Relaxed structures: VPt3

Films of VPt3 with (100) faces were cut to different thicknesses. Each has the bulk's composition, and bare surfaces. The in-plane lattice was held at the bulk's, and all atoms relaxed.

The (100) surface of VPt3 (I4/mmm), 3.8 Å film, spin-polarized, relaxed in PBE (SIESTA):
8
Lattice="7.9287 0 0 0 3.8846 0 0 0 14.9196" pbc="T T F"
Pt 0 1.942 6.234
Pt 2.245 0 6.51
Pt 5.684 0 6.51
V 3.964 1.942 7.081
V 0 0 7.838
Pt 1.72 1.942 8.41
Pt 6.209 1.942 8.41
Pt 3.964 0 8.685

The (100) surface of VPt3 (I4/mmm), 5.8 Å film, spin-polarized, relaxed in PBE (SIESTA):
12
Lattice="7.9287 0 0 0 3.8846 0 0 0 16.8393" pbc="T T F"
Pt 1.985 0 6.539
Pt 5.944 0 6.539
Pt 0 1.942 6.488
V 3.964 1.942 6.587
V 0 0 8.42
Pt 3.964 0 8.42
Pt 1.988 1.942 8.42
Pt 5.941 1.942 8.42
Pt 1.985 0 10.3
Pt 5.944 0 10.3
V 3.964 1.942 10.252
Pt 0 1.942 10.351

The (100) surface of VPt3 (I4/mmm), 7.7 Å film, spin-polarized, relaxed in PBE (SIESTA) (doubtful):
16
Lattice="7.9287 0 0 0 3.8846 0 0 0 18.7589" pbc="T T F"
Pt 0 1.942 6.449
Pt 2.04 0 6.505
Pt 5.889 0 6.505
V 3.964 1.942 6.635
V 0 0 8.208
Pt 3.964 0 8.434
Pt 1.986 1.942 8.422
Pt 5.942 1.942 8.422
Pt 1.978 0 10.336
Pt 5.951 0 10.336
Pt 0 1.942 10.324
V 3.964 1.942 10.551
V 0 0 12.124
Pt 3.964 0 12.31
Pt 1.924 1.942 12.254
Pt 6.004 1.942 12.254
